Relaxed structures: In6N2As3Sb

One point defect at a time was put into In6N2As3Sb: N vacancy (site 2 of 2); As vacancy (site 3 of 3). The perfect cell has 36 atoms. Its lattice was held, and the atoms relaxed.

In6N2As3Sb (P3m1), relaxed in LDA (VASP):
{"group": "P3m1", "cell": {"a": 4.025, "c": 20.37}, "sites": [["As", "1b", "1/3", "2/3", 0.3764], ["As", "1c", "2/3", "1/3", 0.1988], ["As", "1c", "2/3", "1/3", 0.5539], ["In", "1b", "1/3", "2/3", 0.1477], ["In", "1b", "1/3", "2/3", 0.504], ["In", "1b", "1/3", "2/3", 0.8105], ["In", "1c", "2/3", "1/3", 0.021], ["In", "1c", "2/3", "1/3", 0.3261], ["In", "1c", "2/3", "1/3", 0.6823], ["N", "1b", "1/3", "2/3", 0.0419], ["N", "1b", "1/3", "2/3", 0.7065], ["Sb", "1c", "2/3", "1/3", 0.8809]]}

A neutral N vacancy (site 2 of 2) in In6N2As3Sb (P3m1), 36-atom cell, relaxed in LDA (VASP):
{"group": "P31m", "cell": {"a": 6.972, "c": 20.37}, "sites": [["As", "1a", 0, 0, 0.6171], ["As", "2b", "1/3", "2/3", 0.6297], ["As", "3c", 0, 0.6588, 0.4461], ["As", "3c", 0, 0.707, 0.8062], ["In", "1a", 0, 0, 0.1868], ["In", "1a", 0, 0, 0.4898], ["In", "1a", 0, 0, 0.8988], ["In", "2b", "1/3", "2/3", 0.1869], ["In", "2b", "1/3", "2/3", 0.5011], ["In", "2b", "1/3", "2/3", 0.8429], ["In", "3c", 0, 0.6202, 0.9728], ["In", "3c", 0, 0.6642, 0.3165], ["In", "3c", 0, 0.6803, 0.6778], ["N", "1a", 0, 0, 0.2916], ["N", "2b", "1/3", "2/3", 0.2913], ["N", "2b", "1/3", "2/3", 0.9508], ["Sb", "3c", 0, 0.6652, 0.1146]]}

A neutral As vacancy (site 3 of 3) in In6N2As3Sb (P3m1), 36-atom cell, spin-polarized, relaxed in LDA (VASP):
{"group": "P31m", "cell": {"a": 6.972, "c": 20.37}, "sites": [["As", "1a", 0, 0, 0.4455], ["As", "2b", "1/3", "2/3", 0.4509], ["As", "2b", "1/3", "2/3", 0.7999], ["As", "3c", 0, 0.3072, 0.6296], ["In", "1a", 0, 0, 0.3168], ["In", "1a", 0, 0, 0.7063], ["In", "1a", 0, 0, 0.9754], ["In", "2b", "1/3", "2/3", 0.3207], ["In", "2b", "1/3", "2/3", 0.6707], ["In", "2b", "1/3", "2/3", 0.969], ["In", "3c", 0, 0.282, 0.8458], ["In", "3c", 0, 0.3272, 0.501], ["In", "3c", 0, 0.3382, 0.1899], ["N", "3c", 0, 0.332, 0.9515], ["N", "3c", 0, 0.3358, 0.2939], ["Sb", "1a", 0, 0, 0.1184], ["Sb", "2b", "1/3", "2/3", 0.1143]]}
